Relaxed structures: Ti5NbN6

In Ti5NbN6, every Ti atom was replaced by Zr or Hf. Each began in the structure of Ti5NbN6, and the atoms and the lattice relaxed within its symmetry.

Ti5NbN6 (P-3m1), relaxed in LDA (Quantum ESPRESSO):
{"group": "P-3m1", "cell": {"a": 2.965, "c": 14.646}, "sites": [["N", "2c", 0, 0, 0.2461], ["N", "2d", "1/3", "2/3", 0.4085], ["N", "2d", "1/3", "2/3", 0.9182], ["Nb", "1b", 0, 0, 0.5], ["Ti", "1a", 0, 0, 0], ["Ti", "2d", "1/3", "2/3", 0.1638], ["Ti", "2d", "1/3", "2/3", 0.672]]}

Zr5NbN6 (P-3m1), relaxed in PBE (VASP):
{"group": "P-3m1", "cell": {"a": 3.228, "c": 15.812}, "sites": [["N", "2c", 0, 0, 0.254], ["N", "2d", "1/3", "2/3", 0.421], ["N", "2d", "1/3", "2/3", 0.9156], ["Nb", "1b", 0, 0, 0.5], ["Zr", "1a", 0, 0, 0], ["Zr", "2d", "1/3", "2/3", 0.1684], ["Zr", "2d", "1/3", "2/3", 0.662]]}

Hf5NbN6 (P-3m1), relaxed in PBE (VASP):
{"group": "P-3m1", "cell": {"a": 3.192, "c": 15.66}, "sites": [["Hf", "1a", 0, 0, 0], ["Hf", "2d", "1/3", "2/3", 0.1674], ["Hf", "2d", "1/3", "2/3", 0.6633], ["N", "2c", 0, 0, 0.2528], ["N", "2d", "1/3", "2/3", 0.4164], ["N", "2d", "1/3", "2/3", 0.9162], ["Nb", "1b", 0, 0, 0.5]]}

Hf5NbN6 (P-3m1), relaxed in LDA (Quantum ESPRESSO):
{"group": "P-3m1", "cell": {"a": 3.132, "c": 15.375}, "sites": [["Hf", "1a", 0, 0, 0], ["Hf", "2d", "1/3", "2/3", 0.1672], ["Hf", "2d", "1/3", "2/3", 0.664], ["N", "2c", 0, 0, 0.2523], ["N", "2d", "1/3", "2/3", 0.4163], ["N", "2d", "1/3", "2/3", 0.9163], ["Nb", "1b", 0, 0, 0.5]]}

Zr5NbN6 (P-3m1), held on the lattice of Ti5NbN6, relaxed in r2SCAN (VASP):
{"group": "P-3m1", "cell": {"a": 3.01, "c": 14.881}, "sites": [["N", "2c", 0, 0, 0.2535], ["N", "2d", "1/3", "2/3", 0.421], ["N", "2d", "1/3", "2/3", 0.9157], ["Nb", "1b", 0, 0, 0.5], ["Zr", "1a", 0, 0, 0], ["Zr", "2d", "1/3", "2/3", 0.1684], ["Zr", "2d", "1/3", "2/3", 0.6626]]}

Zr5NbN6 (P-3m1), held on the lattice of Ti5NbN6, relaxed in PBE (VASP):
{"group": "P-3m1", "cell": {"a": 3.018, "c": 14.903}, "sites": [["N", "2c", 0, 0, 0.2534], ["N", "2d", "1/3", "2/3", 0.4212], ["N", "2d", "1/3", "2/3", 0.9157], ["Nb", "1b", 0, 0, 0.5], ["Zr", "1a", 0, 0, 0], ["Zr", "2d", "1/3", "2/3", 0.1684], ["Zr", "2d", "1/3", "2/3", 0.6627]]}
